Relaxed structures: Ni2PdO4

In Ni2PdO4, every O atom was replaced by S or Se. Each began in the structure of Ni2PdO4, and the atoms and the lattice relaxed within its symmetry.

Ni2PdO4 (Cmmm), spin-polarized, relaxed in r2SCAN:
{"group": "Cmmm", "cell": {"a": 5.859, "b": 8.413, "c": 2.993}, "sites": [["Ni", "4f", 0.25, 0.25, 0.5], ["O", "4h", 0.226, 0, 0.5], ["O", "4i", 0, 0.2368, 0], ["Pd", "2a", 0, 0, 0]]}

Ni2PdO4 (Cmmm), spin-polarized, relaxed in PBEsol:
{"group": "Cmmm", "cell": {"a": 5.779, "b": 8.311, "c": 2.989}, "sites": [["Ni", "4f", 0.25, 0.25, 0.5], ["O", "4h", 0.2286, 0, 0.5], ["O", "4i", 0, 0.2388, 0], ["Pd", "2a", 0, 0, 0]]}

Ni2PdO4 (Cmmm), spin-polarized, relaxed in r2SCAN+rVV10:
{"group": "Cmmm", "cell": {"a": 5.82, "b": 8.379, "c": 2.986}, "sites": [["Ni", "4f", 0.25, 0.25, 0.5], ["O", "4h", 0.2279, 0, 0.5], ["O", "4i", 0, 0.2376, 0], ["Pd", "2a", 0, 0, 0]]}

Ni2PdO4 (Cmmm), spin-polarized, relaxed in HISS:
{"group": "Cmmm", "cell": {"a": 5.897, "b": 8.432, "c": 2.966}, "sites": [["Ni", "4f", 0.25, 0.25, 0.5], ["O", "4h", 0.218, 0, 0.5], ["O", "4i", 0, 0.2321, 0], ["Pd", "2a", 0, 0, 0]]}

Ni2PdO4 (Cmmm), spin-polarized, relaxed in HSE06:
{"group": "Cmmm", "cell": {"a": 5.912, "b": 8.455, "c": 2.98}, "sites": [["Ni", "4f", 0.25, 0.25, 0.5], ["O", "4h", 0.2201, 0, 0.5], ["O", "4i", 0, 0.2333, 0], ["Pd", "2a", 0, 0, 0]]}

Ni2PdS4 (Cmmm), relaxed in PBEsol:
{"group": "Cmmm", "cell": {"a": 6.511, "b": 9.434, "c": 3.412}, "sites": [["Ni", "4f", 0.25, 0.25, 0.5], ["Pd", "2a", 0, 0, 0], ["S", "4h", 0.2499, 0, 0.5], ["S", "4i", 0, 0.2483, 0]]}

Ni2PdS4 (Cmmm), relaxed in HSE06:
{"group": "Cmmm", "cell": {"a": 6.66, "b": 9.579, "c": 3.405}, "sites": [["Ni", "4f", 0.25, 0.25, 0.5], ["Pd", "2a", 0, 0, 0], ["S", "4h", 0.2424, 0, 0.5], ["S", "4i", 0, 0.2439, 0]]}

Ni2PdSe4 (Cmmm), relaxed in PBEsol:
{"group": "Cmmm", "cell": {"a": 6.692, "b": 9.871, "c": 3.632}, "sites": [["Ni", "4f", 0.25, 0.25, 0.5], ["Pd", "2a", 0, 0, 0], ["Se", "4h", 0.2442, 0.5, 0.5], ["Se", "4i", 0, 0.2511, 0]]}

Ni2PdSe4 (Cmmm), relaxed in r2SCAN+rVV10:
{"group": "Cmmm", "cell": {"a": 6.918, "b": 9.959, "c": 3.59}, "sites": [["Ni", "4f", 0.25, 0.25, 0.5], ["Pd", "2a", 0, 0, 0], ["Se", "4h", 0.2492, 0.5, 0.5], ["Se", "4i", 0, 0.2496, 0]]}

Ni2PdSe4 (Cmmm), relaxed in HISS:
{"group": "Cmmm", "cell": {"a": 6.941, "b": 10.026, "c": 3.564}, "sites": [["Ni", "4f", 0.25, 0.25, 0.5], ["Pd", "2a", 0, 0, 0], ["Se", "4h", 0.2448, 0, 0.5], ["Se", "4i", 0, 0.2445, 0]]}

Ni2PdSe4 (Cmmm), relaxed in HSE06:
{"group": "Cmmm", "cell": {"a": 6.961, "b": 10.031, "c": 3.585}, "sites": [["Ni", "4f", 0.25, 0.25, 0.5], ["Pd", "2a", 0, 0, 0], ["Se", "4h", 0.2452, 0, 0.5], ["Se", "4i", 0, 0.2457, 0]]}
